Relaxed structures: YSc2InN4

The amount of O in YSc2InN4 was varied, by putting it in place of one N atom (next to 1 In, 3 Sc and 2 Y) in cells of 32, 16 and 8 atoms. In each cell the atoms and the lattice relaxed.

YSc2InN4 (P2/m), relaxed in TPSS (VASP):
{"group": "P2/m", "cell": {"a": 5.67, "b": 3.302, "c": 5.739, "beta": 109.79}, "sites": [["In", "1a", 0, 0, 0], ["N", "2m", 0.2481, 0, 0.7315], ["N", "2n", 0.2532, 0.5, 0.2648], ["Sc", "1f", 0, 0.5, 0.5], ["Sc", "1g", 0.5, 0, 0.5], ["Y", "1e", 0.5, 0.5, 0]]}

O substituting for N (next to 1 In, 3 Sc and 2 Y) in YSc2InN4 (P2/m), 6.25% O, relaxed in r2SCAN (VASP):
32
Lattice="0 6.5749 0 5.7322 -3.2874 -0.0195 -1.8748 0 -10.6491" pbc="T T T"
O 1.79 0 -9.307
N -0.872 1.652 -9.319
N 1.836 3.287 -9.341
N -0.872 4.923 -9.319
Y 2.887 -1.649 -7.994
Y 2.887 1.649 -7.994
Sc 0.017 3.287 -7.99
Sc -0.022 0 -7.938
N 3.92 0 -6.667
N 0.901 1.631 -6.684
N 3.922 3.287 -6.687
N 0.901 4.944 -6.684
Sc 4.787 -1.633 -5.335
In 1.931 0 -5.333
Sc 4.787 1.633 -5.335
In 1.915 3.287 -5.333
N 2.951 -1.649 -3.999
N -0.09 0 -4.005
N 2.951 1.649 -3.999
N -0.079 3.287 -4.019
Sc 3.837 0 -2.663
Y 0.973 1.637 -2.683
Sc 3.842 3.287 -2.706
Y 0.973 4.938 -2.683
N 4.727 -1.621 -1.314
N 2.031 0 -1.307
N 4.727 1.621 -1.314
N 2.047 3.287 -1.316
In 0.122 3.287 -0.064
In 0.004 0 0
Sc 2.87 1.664 -0.034
Sc 2.87 4.911 -0.034

O substituting for N (next to 1 In, 3 Sc and 2 Y) in YSc2InN4 (P2/m), 6.25% O, relaxed in PBEsol (VASP):
32
Lattice="0 6.5314 0 5.6982 -3.2657 -0.022 -1.8586 0 -10.5629" pbc="T T T"
N 1.819 3.266 -9.263
O 1.777 0 -9.231
N -0.858 1.639 -9.238
N -0.858 4.892 -9.238
Y 2.872 -1.637 -7.932
Sc -0.018 0 -7.876
Y 2.872 1.637 -7.932
Sc 0.021 3.266 -7.924
N 3.908 0 -6.618
N 0.893 1.62 -6.636
N 3.907 3.266 -6.638
N 0.893 4.911 -6.636
Sc 4.761 -1.623 -5.295
In 1.921 0 -5.29
Sc 4.761 1.623 -5.295
In 1.906 3.266 -5.293
N 2.942 -1.638 -3.962
N -0.095 0 -3.97
N 2.942 1.638 -3.962
N -0.085 3.266 -3.983
Y 0.969 1.627 -2.662
Sc 3.821 3.266 -2.684
Y 0.969 4.905 -2.662
Sc 3.816 0 -2.645
N 4.694 -1.611 -1.311
N 2.027 0 -1.303
N 4.694 1.611 -1.311
N 2.044 3.266 -1.31
In 0.126 3.266 -0.065
In 0.003 0 -0.001
Sc 2.854 1.652 -0.033
Sc 2.854 4.88 -0.033

O substituting for N (next to 1 In, 3 Sc and 2 Y) in YSc2InN4 (P2/m), 12.5% O, relaxed in r2SCAN (VASP):
16
Lattice="3.7928 0 5.298 -1.9496 3.2773 5.3363 -1.9496 -3.2773 5.3363" pbc="T T T"
Sc 1.858 0 2.68
N 0.082 0 3.99
Sc 0.918 -1.625 5.304
In -1.827 0 5.266
In 3.791 0 5.301
Sc 0.918 1.625 5.304
N 1.764 0 6.627
N -0.95 -1.63 6.66
N -0.95 1.63 6.66
Y -2.921 -1.636 7.995
Sc -0.054 0 7.997
Y -2.921 1.636 7.995
N 0.834 -1.629 9.331
N 0.834 1.629 9.331
N -1.88 0 9.353
O -0.239 0 12.001

O substituting for N (next to 1 In, 3 Sc and 2 Y) in YSc2InN4 (P2/m), 12.5% O, relaxed in PBEsol (VASP):
16
Lattice="3.7684 0 5.2541 -1.9397 3.2564 5.294 -1.9397 -3.2564 5.294" pbc="T T T"
Sc 1.848 0 2.657
N 0.087 0 3.953
In -1.814 0 5.222
Sc 0.911 -1.616 5.262
In 3.765 0 5.258
Sc 0.911 1.616 5.262
N -0.94 -1.621 6.613
N 1.741 0 6.577
N -0.94 1.621 6.613
Sc -0.056 0 7.934
N 0.819 -1.619 9.251
N -1.864 0 9.275
N 0.819 1.619 9.251
O -0.249 0 11.906
Y 0.861 -1.625 13.184
Y 0.861 1.625 13.184

O substituting for N (next to 1 In, 3 Sc and 2 Y) in YSc2InN4 (P2/m), 25% O, relaxed in r2SCAN (VASP):
8
Lattice="0 3.2624 0 -1.9917 0 5.3417 5.7639 0 -0.076" pbc="T T T"
O 3.663 0 1.291
N 0.982 1.631 1.309
Sc 1.846 0 2.678
Y -0.988 1.631 2.652
N 0.045 0 4
N 2.769 1.631 4.003
In -1.868 0 5.273
Sc 0.884 1.631 5.274

O substituting for N (next to 1 In, 3 Sc and 2 Y) in YSc2InN4 (P2/m), 25% O, relaxed in PBEsol (VASP):
8
Lattice="0 3.2417 0 -1.9804 0 5.2965 5.7311 0 -0.0754" pbc="T T T"
O 3.634 0 1.283
N 0.984 1.621 1.305
Y 4.747 1.621 2.552
Sc 1.837 0 2.656
N 0.052 0 3.962
N 2.745 1.621 3.965
In -1.854 0 5.227
Sc 0.879 1.621 5.232

O substituting for N (next to 1 In, 3 Sc and 2 Y) in YSc2InN4 (P2/m), 25% O, relaxed in TPSS (VASP):
8
Lattice="0 3.2698 0 -1.988 0 5.3384 5.7761 0 -0.0675" pbc="T T T"
O 3.67 0 1.294
N 1.001 1.635 1.32
Sc 1.856 0 2.678
Y -0.987 1.635 2.65
N 0.057 0 3.998
N 2.77 1.635 3.998
In -1.87 0 5.272
Sc 0.892 1.635 5.279
